Relaxed structures: BeSe

Hydrostatic pressure was applied to BeSe. The atoms and the lattice relaxed at each pressure.

BeSe (F-43m), at 5 GPa, relaxed in PBEsol (Quantum ESPRESSO):
{"group": "F-43m", "cell": {"a": 5.034}, "sites": [["Be", "4a", 0, 0, 0], ["Se", "4c", 0.25, 0.25, 0.25]]}

BeSe (F-43m), at 5 GPa, relaxed in LDA (VASP):
{"group": "F-43m", "cell": {"a": 5.003}, "sites": [["Be", "4a", 0, 0, 0], ["Se", "4c", 0.25, 0.25, 0.25]]}

BeSe (F-43m), at 10 GPa, relaxed in PBEsol (Quantum ESPRESSO):
{"group": "F-43m", "cell": {"a": 4.957}, "sites": [["Be", "4a", 0, 0, 0], ["Se", "4c", 0.25, 0.25, 0.25]]}

BeSe (F-43m), at 10 GPa, relaxed in LDA (VASP):
{"group": "F-43m", "cell": {"a": 4.928}, "sites": [["Be", "4a", 0, 0, 0], ["Se", "4c", 0.25, 0.25, 0.25]]}

BeSe (F-43m), at 20 GPa, relaxed in PBEsol (Quantum ESPRESSO):
{"group": "F-43m", "cell": {"a": 4.835}, "sites": [["Be", "4a", 0, 0, 0], ["Se", "4c", 0.25, 0.25, 0.25]]}

BeSe (F-43m), at 20 GPa, relaxed in LDA (VASP):
{"group": "F-43m", "cell": {"a": 4.81}, "sites": [["Be", "4a", 0, 0, 0], ["Se", "4c", 0.25, 0.25, 0.25]]}
